Crystal record: ScInO3 (R-3)

The starting structure is that of In2O3 (R-3c), with half of the In replaced by Sc in one ordered arrangement.

How was it computed?
Structure relaxed by PBEsol in the program Quantum ESPRESSO. Relaxed separately: the machine-learned potential MACE-MPA-0+D3(BJ).

Computing times, on virtual CPUs of a shared server
Method | k-points | One run
PBEsol (Quantum ESPRESSO) | 6×6×6 | 1.7 min on 6 CPUs
MACE-MPA-0+D3(BJ) | n/a | under 1 s on 1 CPU
One run is the wall time to compute the 10-atom cell from scratch, at fixed geometry with those k-points, plus any analysis of its bands, orbitals and charges, which differs between methods.

In PBEsol, the valence edge lies off the points of symmetry and was only roughly located, which at times puts the hole mass 10% or more off.

What does the calculation predict?
Property | PBEsol | MACE-MPA-0+D3(BJ)
Band gap (eV) | 3.26 | n/a
Formation energy (eV/atom) | −2.634 | −2.768
Volume per atom (Å³) | 12.08 | 12.40
Bulk modulus (GPa) | 178 | 168
Harmonic-mean electron mass (m_e) | 0.434 | n/a
Harmonic-mean hole mass (m_e) | 1.78 | n/a
Shear modulus (GPa) | 72 | 72
Debye temperature from elasticity (K) | 518 | 516
Highest TO phonon at Γ (cm⁻¹) | 617 | 610

In PBEsol the gap is indirect; the valence edge is mainly O p.

What is known of its stability?
At 0 K, PBEsol finds no imaginary vibration at the zone centre.

Where are the atoms?
Trigonal, R-3 (No. 148, hexagonal axes), with a = 5.404 Å, c = 14.329 Å
O 18f (0.3639, 0.0393, 0.0854)
Sc 6c (0, 0, 0.1454)
In 6c (0, 0, 0.3585)

Sc has 6 O at 2.06 to 2.18 Å; In has 6 O at 2.12 to 2.26 Å.